LiAsO2 (R-3m)

LiAsO2 was modelled from LiSbO2 (R-3m; itself made from NiO by substitution) by replacing Sb by As.

Structure relaxed by PBE in the program VASP. Also run on that structure: the hybrid HSE06@PBE (GPAW). Relaxed separately: the machine-learned potential MACE-MPA-0.

Computing times, on virtual CPUs of a shared server
Method | k-points | One run
PBE (VASP) | 10×10×10 | not given
MS2 (VASP) | 10×10×10 | not given
HSE06@PBE (GPAW) | 6×6×6 | 3.5 min on 2 CPUs
MACE-MPA-0 | n/a | under 1 s on 1 CPU
One run is the wall time to compute the 4-atom cell from scratch, at fixed geometry with those k-points, plus any analysis of its bands, orbitals and charges, which differs between methods.

A machine-learned potential finds that this structure, once disturbed, distorts and gains at least 293 meV per atom. The HSE06@PBE k-mesh misses a band edge, which was reached by a step of 0.19 eV along the PBE bands. In PBE, the valence edge lies off the points of symmetry and was only roughly located, which at times puts the hole mass 10% or more off.

The crystal is trigonal, R-3m (No. 166, hexagonal axes), with a = 3.148 Å, c = 15.190 Å. Its sites are Li 3a (0, 0, 0); O 6c (0, 0, 0.2486); As 3b (0, 0, 1/2). Li has 6 O at 2.23 Å; As has 6 O at 2.20 Å.

Property | Method and value
Band gap (eV) | PBE gives 1.04, HSE06@PBE gives 2.10
Formation energy (eV/atom) | PBE gives −1.221, MACE-MPA-0 gives −1.312
Volume per atom (Å³) | PBE gives 10.86, MACE-MPA-0 gives 11.10
Bulk modulus (GPa) | PBE gives 96, MACE-MPA-0 gives 70
Harmonic-mean electron mass (m_e) | PBE gives 0.414
Harmonic-mean hole mass (m_e) | PBE gives 1.02
Shear modulus (GPa) | PBE gives 45, MACE-MPA-0 gives 20
Debye temperature from elasticity (K) | PBE gives 483, MACE-MPA-0 gives 324
Highest TO phonon at Γ (cm⁻¹) | PBE gives 457, MACE-MPA-0 gives 422

In PBE the gap is indirect; the valence edge is mainly O p and As s; the conduction edge is mainly As p and O s.

At 0 K, PBE finds it unstable, with imaginary vibration at the zone centre (down to 229i cm⁻¹).